Relaxed structures: YTaO4

In YTaO4, every Y atom was replaced by Sc, La or Lu. Each began in the structure of YTaO4, and the atoms and the lattice relaxed within its symmetry.

ScTaO4 (P2/c), relaxed in PBE (Quantum ESPRESSO):
{"group": "P2/c", "cell": {"a": 4.828, "b": 5.74, "c": 5.14, "beta": 91.37}, "sites": [["O", "4g", 0.2169, 0.1084, 0.4344], ["O", "4g", 0.2646, 0.3822, 0.9051], ["Sc", "2f", 0.5, 0.324, 0.25], ["Ta", "2e", 0, 0.1767, 0.75]]}

LaTaO4 (P2/c), held on the lattice of YTaO4, relaxed in PBE (Quantum ESPRESSO):
{"group": "P2/c", "cell": {"a": 5.139, "b": 5.526, "c": 5.327, "beta": 96.41}, "sites": [["La", "2f", 0.5, 0.2643, 0.25], ["O", "4g", 0.2279, 0.0574, 0.5128], ["O", "4g", 0.2365, 0.4165, 0.896], ["Ta", "2e", 0, 0.1901, 0.75]]}
